Relaxed structures: GaAs

In GaAs, a fraction x of the As atoms was replaced by N. Every composition used one cell of 8 atoms with 4 of these sites, and the atoms and the lattice relaxed.

Ga2AsN (P-4m2), relaxed in LDA (GPAW):
{"group": "P-4m2", "cell": {"a": 3.582, "c": 5.068}, "sites": [["As", "1a", 0, 0, 0], ["Ga", "2g", 0, 0.5, 0.3026], ["N", "1c", 0.5, 0.5, 0.5]]}

Ga2AsN (P-4m2), relaxed in PBE (CP2K):
{"group": "P-4m2", "cell": {"a": 3.657, "c": 5.177}, "sites": [["As", "1a", 0, 0, 0], ["Ga", "2g", 0, 0.5, 0.3032], ["N", "1c", 0.5, 0.5, 0.5]]}

Ga4AsN3 (P-43m), relaxed in PBEsol (VASP):
{"group": "P-43m", "cell": {"a": 4.799}, "sites": [["As", "1b", 0.5, 0.5, 0.5], ["Ga", "4e", 0.2266, 0.2266, 0.2266], ["N", "3d", 0, 0, 0.5]]}

GaN (F-43m), relaxed in PBE (CP2K):
{"group": "F-43m", "cell": {"a": 4.567}, "sites": [["Ga", "4a", 0, 0, 0], ["N", "4c", 0.25, 0.25, 0.25]]}
